Relaxed structures: Rh8CuNi

Hydrostatic pressure was applied to Rh8CuNi. The atoms and the lattice relaxed at each pressure.

Rh8CuNi (P4/mmm), relaxed in r2SCAN (VASP):
{"group": "P4/mmm", "cell": {"a": 2.688, "c": 18.379}, "sites": [["Cu", "1a", 0, 0, 0], ["Ni", "1d", 0.5, 0.5, 0.5], ["Rh", "2g", 0, 0, 0.1998], ["Rh", "2g", 0, 0, 0.407], ["Rh", "2h", 0.5, 0.5, 0.0984], ["Rh", "2h", 0.5, 0.5, 0.3036]]}

Rh8CuNi (P4/mmm), relaxed in PBEsol (VASP):
{"group": "P4/mmm", "cell": {"a": 2.669, "c": 18.3}, "sites": [["Cu", "1a", 0, 0, 0], ["Ni", "1d", 0.5, 0.5, 0.5], ["Rh", "2g", 0, 0, 0.1997], ["Rh", "2g", 0, 0, 0.4061], ["Rh", "2h", 0.5, 0.5, 0.0987], ["Rh", "2h", 0.5, 0.5, 0.3034]]}

Rh8CuNi (P4/mmm), relaxed in r2SCAN+rVV10 (VASP):
{"group": "P4/mmm", "cell": {"a": 2.681, "c": 18.315}, "sites": [["Cu", "1a", 0, 0, 0], ["Ni", "1d", 0.5, 0.5, 0.5], ["Rh", "2g", 0, 0, 0.1997], ["Rh", "2g", 0, 0, 0.407], ["Rh", "2h", 0.5, 0.5, 0.0983], ["Rh", "2h", 0.5, 0.5, 0.3036]]}

Rh8CuNi (P4/mmm), at 4 GPa, relaxed in r2SCAN (VASP):
{"group": "P4/mmm", "cell": {"a": 2.676, "c": 18.272}, "sites": [["Cu", "1a", 0, 0, 0], ["Ni", "1d", 0.5, 0.5, 0.5], ["Rh", "2g", 0, 0, 0.1996], ["Rh", "2g", 0, 0, 0.407], ["Rh", "2h", 0.5, 0.5, 0.098], ["Rh", "2h", 0.5, 0.5, 0.3035]]}

Rh8CuNi (P4/mmm), at 4 GPa, relaxed in PBEsol (VASP):
{"group": "P4/mmm", "cell": {"a": 2.657, "c": 18.198}, "sites": [["Cu", "1a", 0, 0, 0], ["Ni", "1d", 0.5, 0.5, 0.5], ["Rh", "2g", 0, 0, 0.1995], ["Rh", "2g", 0, 0, 0.4062], ["Rh", "2h", 0.5, 0.5, 0.0983], ["Rh", "2h", 0.5, 0.5, 0.3033]]}

Rh8CuNi (P4/mmm), at 8 GPa, relaxed in r2SCAN (VASP):
{"group": "P4/mmm", "cell": {"a": 2.664, "c": 18.175}, "sites": [["Cu", "1a", 0, 0, 0], ["Ni", "1d", 0.5, 0.5, 0.5], ["Rh", "2g", 0, 0, 0.1995], ["Rh", "2g", 0, 0, 0.4071], ["Rh", "2h", 0.5, 0.5, 0.0976], ["Rh", "2h", 0.5, 0.5, 0.3035]]}

Rh8CuNi (P4/mmm), at 8 GPa, relaxed in PBEsol (VASP):
{"group": "P4/mmm", "cell": {"a": 2.646, "c": 18.102}, "sites": [["Cu", "1a", 0, 0, 0], ["Ni", "1d", 0.5, 0.5, 0.5], ["Rh", "2g", 0, 0, 0.1994], ["Rh", "2g", 0, 0, 0.4063], ["Rh", "2h", 0.5, 0.5, 0.0979], ["Rh", "2h", 0.5, 0.5, 0.3033]]}

Rh8CuNi (P4/mmm), at 16 GPa, relaxed in r2SCAN (VASP):
{"group": "P4/mmm", "cell": {"a": 2.644, "c": 18.0}, "sites": [["Cu", "1a", 0, 0, 0], ["Ni", "1d", 0.5, 0.5, 0.5], ["Rh", "2g", 0, 0, 0.1992], ["Rh", "2g", 0, 0, 0.4072], ["Rh", "2h", 0.5, 0.5, 0.097], ["Rh", "2h", 0.5, 0.5, 0.3034]]}

Rh8CuNi (P4/mmm), at 16 GPa, relaxed in PBEsol (VASP):
{"group": "P4/mmm", "cell": {"a": 2.627, "c": 17.932}, "sites": [["Cu", "1a", 0, 0, 0], ["Ni", "1d", 0.5, 0.5, 0.5], ["Rh", "2g", 0, 0, 0.1992], ["Rh", "2g", 0, 0, 0.4065], ["Rh", "2h", 0.5, 0.5, 0.0973], ["Rh", "2h", 0.5, 0.5, 0.3032]]}

Rh8CuNi (P4/mmm), at 16 GPa, relaxed in r2SCAN+rVV10 (VASP):
{"group": "P4/mmm", "cell": {"a": 2.638, "c": 17.949}, "sites": [["Cu", "1a", 0, 0, 0], ["Ni", "1d", 0.5, 0.5, 0.5], ["Rh", "2g", 0, 0, 0.1992], ["Rh", "2g", 0, 0, 0.4072], ["Rh", "2h", 0.5, 0.5, 0.097], ["Rh", "2h", 0.5, 0.5, 0.3034]]}
